Relaxed structures: NaTaO3

In NaTaO3, a fraction x of the O atoms was replaced by S. Every composition used one cell of 10 atoms with 6 of these sites, and the atoms and the lattice relaxed.

NaTaO3 (Pm-3m), relaxed in LDA (GPAW):
{"group": "Pm-3m", "cell": {"a": 3.909}, "sites": [["Na", "1a", 0, 0, 0], ["O", "3c", 0, 0.5, 0.5], ["Ta", "1b", 0.5, 0.5, 0.5]]}

NaTaSO2 (P4/mmm), relaxed in LDA (GPAW):
{"group": "P4/mmm", "cell": {"a": 3.882, "c": 4.908}, "sites": [["Na", "1a", 0, 0, 0], ["O", "2e", 0, 0.5, 0.5], ["S", "1c", 0.5, 0.5, 0], ["Ta", "1d", 0.5, 0.5, 0.5]]}

NaTaS2O (P4/mmm), relaxed in LDA (GPAW):
{"group": "P4/mmm", "cell": {"a": 4.819, "c": 3.83}, "sites": [["Na", "1a", 0, 0, 0], ["O", "1c", 0.5, 0.5, 0], ["S", "2e", 0, 0.5, 0.5], ["Ta", "1d", 0.5, 0.5, 0.5]]}

NaTaS3 (Pm-3m), relaxed in LDA (GPAW):
{"group": "Pm-3m", "cell": {"a": 4.747}, "sites": [["Na", "1a", 0, 0, 0], ["S", "3c", 0, 0.5, 0.5], ["Ta", "1b", 0.5, 0.5, 0.5]]}
